Rb2ZnS2 (Ibam)

The starting structure is a calculated one, made by putting other elements into a structure from the Materials Project or the Crystallography Open Database and relaxing it with the learned potential PET-OMat.

Method
VASP relaxed the cell in r2SCAN, with PBE PAW potentials (S, Zn, Rb_sv), a 450 eV cutoff, Gaussian smearing of 0.02 eV. That geometry also served for the hybrid HSE06 (VASP). A copy was also relaxed with PBEsol (GPAW).

Computing times, on virtual CPUs of a shared AMD EPYC server
Method | k-points | One run
r2SCAN (VASP) | 6×6×6 | not given
r2SCAN (GPAW) | 6×6×6 | 6.4 min on 8 CPUs
PBEsol (GPAW) | 6×6×6 | 3.4 min on 6 CPUs
revTPSS (VASP) | 6×6×6 | not given
MGGAC (VASP) | 6×6×6 | not given
r2SCAN0 (VASP) | 3×3×3 | not given
HSE06 (VASP) | 3×3×3 | not given
One run is the wall time to compute the 10-atom cell from scratch, at fixed geometry with those k-points, plus any analysis of its bands, orbitals and charges, which differs between methods. Semilocal runs correct the energies, forces and stresses of HSE06 (VASP) for a coarse k-mesh, and a single run's time leaves them out.

The formation energy's elemental references include the S8 molecule. The HSE06 k-mesh is coarse, which can put its gap about 0.05 eV off.

Structure
The crystal is orthorhombic (Ibam). Its primitive cell in POSCAR format:
Rb2ZnS2
1.0
-3.478 6.6087 3.1406
3.478 -6.6087 3.1406
3.478 6.6087 -3.1406
S Zn Rb
4 2 4
Direct
0.5978 0.679 0.2768
0.4022 0.321 0.7232
0.9022 0.179 0.0812
0.0978 0.821 0.9188
0.75 0.75 0
0.25 0.25 0
0.8534 0.667 0.5203
0.1466 0.333 0.4797
0.6466 0.167 0.8136
0.3534 0.833 0.1864

Properties
Property | r2SCAN | HSE06 | PBEsol
Band gap (eV) | 3.12 | 3.64 | 2.56
Formation energy (eV/atom) | −1.256 | n/a | −1.082
Volume per atom (Å³) | 28.88 | n/a | 28.04
Harmonic-mean electron mass (m_e) | 0.293 | n/a | 0.270

In r2SCAN the gap is nearly direct; the valence edge is mainly S p; the conduction edge is mainly S s, Rb s and Zn s. r2SCAN0 typically makes a semiconductor's gap 0.7 eV too wide. The hybrid r2SCAN0 in the program VASP disagrees on the band gap, giving 4.61 eV.

Stability
At 0 K, the machine-learned potential PET-OMAD-S finds no imaginary vibration in a supercell of 80 atoms.